Computed properties of CN2OSe2 (P212121)

This crystal was derived from CN2OS2 (P212121) by replacing S by Se.

Structure relaxed by rev-vdW-DF2 in the program VASP. Also run on that structure: the hybrid HSE06+D3(BJ) (VASP), r2SCAN+D3(BJ) (VASP) and the hybrid N12-SX (VASP).

Computing times, on virtual CPUs of a shared Intel Xeon server
Method | k-points | One run
rev-vdW-DF2 (VASP) | 5×2×2 | 3.1 min on 8 CPUs
r2SCAN+D3(BJ) (VASP) | 5×2×2 | 7.5 min on 2 CPUs
N12-SX (VASP) | 3×1×1 | 8.4 min on 1 CPU
HSE06+D3(BJ) (VASP) | 3×1×1 | 8.6 min on 1 CPU
One run is the wall time to compute the 24-atom cell from scratch, at fixed geometry with those k-points, plus any analysis of its bands, orbitals and charges, which differs between methods.

The formation energy's elemental references include diamond-cubic C. Optical values are for the mean permittivity over polarisations, from direct transitions, broadened by 0.1 eV or more, and lack excitons, local fields and phonons. They have a k-mesh of their own (8×4×4), which can leave them a few per cent off. For N12-SX they come from the transitions of rev-vdW-DF2, all moved by the difference between the direct gaps, which can jump by a few tenths of an eV where that gap changes its k-point or its bands. For HSE06+D3(BJ) they come from its own bands, often on a coarser mesh. The onset of absorption is not the band gap. In tests on known crystals, it was typically 23% too low in PBEsol and 8% too low in r2SCAN, but 9% too high with the hybrid HSE06. In tests on transparent crystals, the index at 589 nm was typically 11% too high in PBEsol and 6% too high in r2SCAN, and 3 or 4% off with the hybrid HSE06. N12-SX is a screened hybrid of the Minnesota family, on a nonseparable gradient form that was fitted to molecules and solids.

{"space_group": "P212121 (No. 19)", "abc_angstrom": [4.398, 9.121, 10.865], "angles": [90, 90, 90], "sites": [["C", "4a", 0.2219, 0.1336, 0.1666], ["N", "4a", 0.1337, 0.0142, 0.149], ["N", "4a", 0.1083, 0.3932, 0.0733], ["O", "4a", 0.0673, 0.3535, 0.6223], ["Se", "4a", 0.3766, 0.3215, 0.189], ["Se", "4a", 0.1377, 0.5784, 0.0412]]}

In rev-vdW-DF2 it is unstable against its elements.

Property | rev-vdW-DF2 | HSE06+D3(BJ) | r2SCAN+D3(BJ) | N12-SX
Band gap (eV) | 1.03 | 1.86 | 1.18 | 1.83
Formation energy (eV/atom) | 0.402 | n/a | n/a | n/a
Volume per atom (Å³) | 18.16 | n/a | n/a | n/a
Onset of strong absorption (10 per μm), in eV | 1.66 | 2.46 | 1.81 | 2.42
Reflectance at 589 nm (%) | 34.7 | 18.6 | 33.2 | 21.4
Refractive index at 589 nm | 2.20 | 2.52 | 2.87 | 2.72

In rev-vdW-DF2 the gap is indirect; the valence edge is mainly Se p and N p; the conduction edge is mainly Se p and N p. The machine-learned potential MACE-MPA-0+D3(BJ) has no result, as it relaxes the crystal to another structure.